Relaxed structures: Ge2Si3

In Ge2Si3, every Ge atom was replaced by C or Sn. Each began in the structure of Ge2Si3, and the atoms and the lattice relaxed within its symmetry.

Ge2Si3 (Cm), relaxed in r2SCAN (our DFT code):
{"group": "Cm", "cell": {"a": 12.959, "b": 3.91, "c": 9.572, "beta": 119.48}, "sites": [["Ge", "2a", 0.0041, 0, 0.5063], ["Ge", "2a", 0.1019, 0.5, 0.1509], ["Ge", "2a", 0.3954, 0, 0.0927], ["Ge", "2a", 0.3984, 0, 0.3502], ["Si", "2a", 0.0005, 0, 0.755], ["Si", "2a", 0.0997, 0.5, 0.8981], ["Si", "2a", 0.1995, 0, 0.3039], ["Si", "2a", 0.2039, 0, 0.5526], ["Si", "2a", 0.2954, 0.5, 0.9416], ["Si", "2a", 0.3011, 0.5, 0.6988]]}

Ge2Si3 (Cm), relaxed in vdW-DF2 (VASP):
{"group": "Cm", "cell": {"a": 13.327, "b": 4.019, "c": 9.848, "beta": 119.43}, "sites": [["Ge", "2a", 0.0058, 0, 0.5089], ["Ge", "2a", 0.1025, 0.5, 0.1513], ["Ge", "2a", 0.3933, 0, 0.0893], ["Ge", "2a", 0.398, 0, 0.3503], ["Si", "2a", 0.0006, 0, 0.7572], ["Si", "2a", 0.0995, 0.5, 0.897], ["Si", "2a", 0.1995, 0, 0.306], ["Si", "2a", 0.2061, 0, 0.5539], ["Si", "2a", 0.293, 0.5, 0.9374], ["Si", "2a", 0.3017, 0.5, 0.6986]]}

Ge2Si3 (Cm), relaxed in r2SCAN+rVV10 (our DFT code):
{"group": "Cm", "cell": {"a": 12.93, "b": 3.901, "c": 9.55, "beta": 119.48}, "sites": [["Ge", "2a", 0.004, 0, 0.5062], ["Ge", "2a", 0.1019, 0.5, 0.1509], ["Ge", "2a", 0.3955, 0, 0.0928], ["Ge", "2a", 0.3984, 0, 0.3502], ["Si", "2a", 0.0005, 0, 0.7549], ["Si", "2a", 0.0997, 0.5, 0.8981], ["Si", "2a", 0.1995, 0, 0.3038], ["Si", "2a", 0.2039, 0, 0.5525], ["Si", "2a", 0.2955, 0.5, 0.9418], ["Si", "2a", 0.3011, 0.5, 0.6988]]}

Ge2Si3 (Cm), relaxed in HSE06 (our DFT code):
{"group": "Cm", "cell": {"a": 12.964, "b": 3.912, "c": 9.576, "beta": 119.48}, "sites": [["Ge", "2a", 0.0043, 0, 0.5067], ["Ge", "2a", 0.1019, 0.5, 0.1509], ["Ge", "2a", 0.3952, 0, 0.0923], ["Ge", "2a", 0.3984, 0, 0.3502], ["Si", "2a", 0.0005, 0, 0.7552], ["Si", "2a", 0.0996, 0.5, 0.898], ["Si", "2a", 0.1996, 0, 0.3042], ["Si", "2a", 0.2042, 0, 0.5528], ["Si", "2a", 0.2951, 0.5, 0.941], ["Si", "2a", 0.3012, 0.5, 0.6987]]}

Ge2Si3 (Cm), relaxed in HSE12s (our DFT code):
{"group": "Cm", "cell": {"a": 12.953, "b": 3.908, "c": 9.567, "beta": 119.48}, "sites": [["Ge", "2a", 0.0043, 0, 0.5066], ["Ge", "2a", 0.1019, 0.5, 0.1509], ["Ge", "2a", 0.3952, 0, 0.0923], ["Ge", "2a", 0.3984, 0, 0.3502], ["Si", "2a", 0.0005, 0, 0.7552], ["Si", "2a", 0.0997, 0.5, 0.8979], ["Si", "2a", 0.1996, 0, 0.3042], ["Si", "2a", 0.2042, 0, 0.5528], ["Si", "2a", 0.2951, 0.5, 0.9411], ["Si", "2a", 0.3012, 0.5, 0.6988]]}

C2Si3 (Cm), unstable to distortion according to a learned potential, relaxed in r2SCAN (our DFT code):
{"group": "Cm", "cell": {"a": 10.378, "b": 2.78, "c": 9.245, "beta": 117.1}, "sites": [["C", "2a", 0.0766, 0.5, 0.1734], ["C", "2a", 0.3971, 0, 0.3079], ["C", "2a", 0.4196, 0, 0.1519], ["C", "2a", 0.4623, 0.5, 0.4076], ["Si", "2a", 0.0021, 0, 0.6294], ["Si", "2a", 0.0787, 0.5, 0.9697], ["Si", "2a", 0.1807, 0, 0.5329], ["Si", "2a", 0.1993, 0, 0.2894], ["Si", "2a", 0.3149, 0.5, 0.0075], ["Si", "2a", 0.3687, 0.5, 0.7801]]}

C2Si3 (Cm), unstable to distortion according to a learned potential, relaxed in r2SCAN+rVV10 (our DFT code):
{"group": "Cm", "cell": {"a": 10.375, "b": 2.775, "c": 9.226, "beta": 117.22}, "sites": [["C", "2a", 0.0769, 0.5, 0.1734], ["C", "2a", 0.3977, 0, 0.3082], ["C", "2a", 0.4199, 0, 0.1519], ["C", "2a", 0.4631, 0.5, 0.4083], ["Si", "2a", 0.0019, 0, 0.6305], ["Si", "2a", 0.0785, 0.5, 0.9691], ["Si", "2a", 0.1807, 0, 0.5329], ["Si", "2a", 0.2001, 0, 0.2896], ["Si", "2a", 0.3146, 0.5, 0.0073], ["Si", "2a", 0.3667, 0.5, 0.7787]]}

C2Si3 (Cm), unstable to distortion according to a learned potential, relaxed in HSE06 (our DFT code):
{"group": "Cm", "cell": {"a": 10.41, "b": 2.761, "c": 9.126, "beta": 117.19}, "sites": [["C", "2a", 0.08, 0.5, 0.1723], ["C", "2a", 0.4029, 0, 0.3122], ["C", "2a", 0.4263, 0, 0.1554], ["C", "2a", 0.4659, 0.5, 0.4138], ["Si", "2a", 0.079, 0.5, 0.963], ["Si", "2a", 0.1782, 0, 0.5288], ["Si", "2a", 0.2044, 0, 0.2871], ["Si", "2a", 0.3178, 0.5, 0.012], ["Si", "2a", 0.3504, 0.5, 0.7696], ["Si", "2a", 0.4952, 0.5, 0.6356]]}

C2Si3 (Cm), unstable to distortion according to a learned potential, relaxed in HSE12s (our DFT code):
{"group": "Cm", "cell": {"a": 10.374, "b": 2.757, "c": 9.126, "beta": 117.32}, "sites": [["C", "2a", 0.0795, 0.5, 0.1726], ["C", "2a", 0.4023, 0, 0.3116], ["C", "2a", 0.4253, 0, 0.1551], ["C", "2a", 0.4658, 0.5, 0.413], ["Si", "2a", 0.0785, 0.5, 0.9643], ["Si", "2a", 0.1786, 0, 0.5291], ["Si", "2a", 0.204, 0, 0.2873], ["Si", "2a", 0.3172, 0.5, 0.0114], ["Si", "2a", 0.3525, 0.5, 0.7708], ["Si", "2a", 0.4964, 0.5, 0.6349]]}

Sn2Si3 (Cm), relaxed in r2SCAN (our DFT code):
{"group": "Cm", "cell": {"a": 13.713, "b": 4.148, "c": 10.18, "beta": 118.92}, "sites": [["Si", "2a", 0.1946, 0, 0.3037], ["Si", "2a", 0.2233, 0, 0.0908], ["Si", "2a", 0.2803, 0.5, 0.4364], ["Si", "2a", 0.3005, 0.5, 0.6796], ["Si", "2a", 0.4032, 0, 0.1091], ["Si", "2a", 0.4993, 0.5, 0.2287], ["Sn", "2a", 0.1047, 0.5, 0.651], ["Sn", "2a", 0.1207, 0.5, 0.9345], ["Sn", "2a", 0.3926, 0, 0.8452], ["Sn", "2a", 0.4808, 0.5, 0.4711]]}

Sn2Si3 (Cm), relaxed in PBEsol (our DFT code):
{"group": "Cm", "cell": {"a": 13.657, "b": 4.133, "c": 10.144, "beta": 118.97}, "sites": [["Si", "2a", 0.0007, 0, 0.7729], ["Si", "2a", 0.0961, 0.5, 0.8903], ["Si", "2a", 0.1993, 0, 0.3209], ["Si", "2a", 0.2208, 0, 0.5649], ["Si", "2a", 0.2756, 0.5, 0.9074], ["Si", "2a", 0.3053, 0.5, 0.6955], ["Sn", "2a", 0.0205, 0, 0.5314], ["Sn", "2a", 0.1077, 0.5, 0.1545], ["Sn", "2a", 0.3789, 0, 0.0638], ["Sn", "2a", 0.3951, 0, 0.3482]]}

Sn2Si3 (Cm), relaxed in vdW-DF2 (VASP):
{"group": "Cm", "cell": {"a": 14.123, "b": 4.267, "c": 10.503, "beta": 118.71}, "sites": [["Si", "2a", 0.1942, 0, 0.303], ["Si", "2a", 0.2246, 0, 0.0929], ["Si", "2a", 0.279, 0.5, 0.4357], ["Si", "2a", 0.2998, 0.5, 0.6772], ["Si", "2a", 0.4034, 0, 0.1098], ["Si", "2a", 0.4996, 0.5, 0.2284], ["Sn", "2a", 0.1053, 0.5, 0.6518], ["Sn", "2a", 0.1219, 0.5, 0.9367], ["Sn", "2a", 0.3923, 0, 0.8442], ["Sn", "2a", 0.4801, 0.5, 0.4703]]}

Sn2Si3 (Cm), relaxed in r2SCAN+rVV10 (our DFT code):
{"group": "Cm", "cell": {"a": 13.67, "b": 4.135, "c": 10.151, "beta": 118.92}, "sites": [["Si", "2a", 0.0007, 0, 0.7716], ["Si", "2a", 0.0967, 0.5, 0.8909], ["Si", "2a", 0.1994, 0, 0.3204], ["Si", "2a", 0.2198, 0, 0.5638], ["Si", "2a", 0.2766, 0.5, 0.909], ["Si", "2a", 0.3054, 0.5, 0.6961], ["Sn", "2a", 0.0193, 0, 0.5292], ["Sn", "2a", 0.1074, 0.5, 0.1548], ["Sn", "2a", 0.3794, 0, 0.0654], ["Sn", "2a", 0.3954, 0, 0.3489]]}

Sn2Si3 (Cm), relaxed in HSE06 (our DFT code):
{"group": "Cm", "cell": {"a": 13.694, "b": 4.142, "c": 10.165, "beta": 118.93}, "sites": [["Si", "2a", 0.0007, 0, 0.7712], ["Si", "2a", 0.0967, 0.5, 0.8911], ["Si", "2a", 0.1996, 0, 0.3201], ["Si", "2a", 0.2194, 0, 0.5635], ["Si", "2a", 0.2768, 0.5, 0.9094], ["Si", "2a", 0.3053, 0.5, 0.6962], ["Sn", "2a", 0.0191, 0, 0.5288], ["Sn", "2a", 0.1073, 0.5, 0.1548], ["Sn", "2a", 0.3794, 0, 0.0657], ["Sn", "2a", 0.3955, 0, 0.3492]]}

Sn2Si3 (Cm), relaxed in HSE12s (our DFT code):
{"group": "Cm", "cell": {"a": 13.684, "b": 4.139, "c": 10.156, "beta": 118.94}, "sites": [["Si", "2a", 0.0007, 0, 0.7711], ["Si", "2a", 0.0968, 0.5, 0.8911], ["Si", "2a", 0.1996, 0, 0.32], ["Si", "2a", 0.2194, 0, 0.5635], ["Si", "2a", 0.2769, 0.5, 0.9096], ["Si", "2a", 0.3053, 0.5, 0.6962], ["Sn", "2a", 0.019, 0, 0.5287], ["Sn", "2a", 0.1073, 0.5, 0.1548], ["Sn", "2a", 0.3795, 0, 0.0658], ["Sn", "2a", 0.3954, 0, 0.3492]]}

Sn2Si3 (Cm), held on the lattice of Ge2Si3, relaxed in r2SCAN (our DFT code):
{"group": "Cm", "cell": {"a": 12.957, "b": 3.913, "c": 9.569, "beta": 119.51}, "sites": [["Si", "2a", 0.1948, 0, 0.3076], ["Si", "2a", 0.2266, 0, 0.0971], ["Si", "2a", 0.2778, 0.5, 0.4331], ["Si", "2a", 0.3021, 0.5, 0.6787], ["Si", "2a", 0.4041, 0, 0.1102], ["Si", "2a", 0.4992, 0.5, 0.2216], ["Sn", "2a", 0.1055, 0.5, 0.6538], ["Sn", "2a", 0.1212, 0.5, 0.9389], ["Sn", "2a", 0.3917, 0, 0.846], ["Sn", "2a", 0.4771, 0.5, 0.4631]]}

Sn2Si3 (Cm), held on the lattice of Ge2Si3, relaxed in PBEsol (our DFT code):
{"group": "Cm", "cell": {"a": 12.939, "b": 3.91, "c": 9.556, "beta": 119.53}, "sites": [["Si", "2a", 0.0009, 0, 0.7816], ["Si", "2a", 0.0958, 0.5, 0.8895], ["Si", "2a", 0.1978, 0, 0.3218], ["Si", "2a", 0.2224, 0, 0.5677], ["Si", "2a", 0.2726, 0.5, 0.9005], ["Si", "2a", 0.3049, 0.5, 0.6905], ["Sn", "2a", 0.0235, 0, 0.54], ["Sn", "2a", 0.109, 0.5, 0.1541], ["Sn", "2a", 0.3786, 0, 0.059], ["Sn", "2a", 0.3946, 0, 0.3453]]}

Sn2Si3 (Cm), held on the lattice of Ge2Si3, relaxed in vdW-DF2 (VASP):
{"group": "Cm", "cell": {"a": 13.325, "b": 4.023, "c": 9.845, "beta": 119.48}, "sites": [["Si", "2a", 0.0005, 0, 0.7767], ["Si", "2a", 0.0955, 0.5, 0.8897], ["Si", "2a", 0.1987, 0, 0.3225], ["Si", "2a", 0.2233, 0, 0.5667], ["Si", "2a", 0.2725, 0.5, 0.9026], ["Si", "2a", 0.3057, 0.5, 0.6943], ["Sn", "2a", 0.0233, 0, 0.5355], ["Sn", "2a", 0.1082, 0.5, 0.155], ["Sn", "2a", 0.3777, 0, 0.0604], ["Sn", "2a", 0.3946, 0, 0.3467]]}

Sn2Si3 (Cm), held on the lattice of Ge2Si3, relaxed in r2SCAN+rVV10 (our DFT code):
{"group": "Cm", "cell": {"a": 12.927, "b": 3.905, "c": 9.547, "beta": 119.51}, "sites": [["Si", "2a", 0.1948, 0, 0.308], ["Si", "2a", 0.2265, 0, 0.0974], ["Si", "2a", 0.2779, 0.5, 0.433], ["Si", "2a", 0.3023, 0.5, 0.6787], ["Si", "2a", 0.404, 0, 0.1102], ["Si", "2a", 0.4991, 0.5, 0.221], ["Sn", "2a", 0.1055, 0.5, 0.654], ["Sn", "2a", 0.1212, 0.5, 0.939], ["Sn", "2a", 0.3916, 0, 0.846], ["Sn", "2a", 0.4771, 0.5, 0.4627]]}

Sn2Si3 (Cm), held on the lattice of Ge2Si3, relaxed in HSE06 (our DFT code):
{"group": "Cm", "cell": {"a": 12.962, "b": 3.915, "c": 9.573, "beta": 119.51}, "sites": [["Si", "2a", 0.0009, 0, 0.778], ["Si", "2a", 0.0961, 0.5, 0.8906], ["Si", "2a", 0.1982, 0, 0.3208], ["Si", "2a", 0.2215, 0, 0.5661], ["Si", "2a", 0.2736, 0.5, 0.903], ["Si", "2a", 0.3052, 0.5, 0.6923], ["Sn", "2a", 0.0225, 0, 0.5363], ["Sn", "2a", 0.1081, 0.5, 0.1544], ["Sn", "2a", 0.3786, 0, 0.0615], ["Sn", "2a", 0.3953, 0, 0.3471]]}

Sn2Si3 (Cm), held on the lattice of Ge2Si3, relaxed in HSE12s (our DFT code):
{"group": "Cm", "cell": {"a": 12.951, "b": 3.911, "c": 9.565, "beta": 119.51}, "sites": [["Si", "2a", 0.0008, 0, 0.7779], ["Si", "2a", 0.0961, 0.5, 0.8905], ["Si", "2a", 0.1981, 0, 0.3208], ["Si", "2a", 0.2216, 0, 0.5661], ["Si", "2a", 0.2736, 0.5, 0.9031], ["Si", "2a", 0.3052, 0.5, 0.6925], ["Sn", "2a", 0.0226, 0, 0.5363], ["Sn", "2a", 0.1081, 0.5, 0.1543], ["Sn", "2a", 0.3787, 0, 0.0615], ["Sn", "2a", 0.3951, 0, 0.347]]}
